Relaxed structures: Zr3Ti5Si8

In Zr3Ti5Si8 at 2 GPa, every Ti atom was replaced by Ni or Hf. Each began in the structure of Zr3Ti5Si8, and the atoms and the lattice relaxed at 2 GPa within its symmetry.

Zr3Ti5Si8 (Pmm2), at 2 GPa, relaxed in vdW-DF (SIESTA):
{"group": "Pmm2", "cell": {"a": 3.749, "b": 7.608, "c": 9.327}, "sites": [["Si", "2g", 0, 0.2491, 0.2792], ["Si", "2g", 0, 0.2524, 0.7432], ["Si", "2h", 0.5, 0.2527, 0.5118], ["Si", "2h", 0.5, 0.2592, 0.0608], ["Ti", "1a", 0, 0, 0.4982], ["Ti", "1b", 0, 0.5, 0.0635], ["Ti", "1b", 0, 0.5, 0.5304], ["Ti", "1c", 0.5, 0, 0.2681], ["Ti", "1d", 0.5, 0.5, 0.299], ["Zr", "1a", 0, 0, 0.0091], ["Zr", "1c", 0.5, 0, 0.7434], ["Zr", "1d", 0.5, 0.5, 0.8044]]}

Zr3Ni5Si8 (Pmm2), at 2 GPa, relaxed in vdW-DF (SIESTA):
{"group": "Pmm2", "cell": {"a": 3.927, "b": 6.983, "c": 8.492}, "sites": [["Ni", "1a", 0, 0, 0.4826], ["Ni", "1b", 0, 0.5, 0.0795], ["Ni", "1b", 0, 0.5, 0.51], ["Ni", "1c", 0.5, 0, 0.2838], ["Ni", "1d", 0.5, 0.5, 0.305], ["Si", "2g", 0, 0.2562, 0.7213], ["Si", "2g", 0, 0.2608, 0.2906], ["Si", "2h", 0.5, 0.2583, 0.4989], ["Si", "2h", 0.5, 0.2817, 0.0807], ["Zr", "1a", 0, 0, 0.0361], ["Zr", "1c", 0.5, 0, 0.7297], ["Zr", "1d", 0.5, 0.5, 0.7963]]}

Zr3Hf5Si8 (Pmm2), at 2 GPa, relaxed in vdW-DF (SIESTA):
{"group": "Pmm2", "cell": {"a": 3.93, "b": 7.516, "c": 10.024}, "sites": [["Hf", "1a", 0, 0, 0.5055], ["Hf", "1b", 0, 0.5, 0.046], ["Hf", "1b", 0, 0.5, 0.5431], ["Hf", "1c", 0.5, 0, 0.2582], ["Hf", "1d", 0.5, 0.5, 0.2946], ["Si", "2g", 0, 0.25, 0.2748], ["Si", "2g", 0, 0.2505, 0.7722], ["Si", "2h", 0.5, 0.2505, 0.5227], ["Si", "2h", 0.5, 0.2515, 0.0311], ["Zr", "1a", 0, 0, 0.007], ["Zr", "1c", 0.5, 0, 0.7543], ["Zr", "1d", 0.5, 0.5, 0.7956]]}
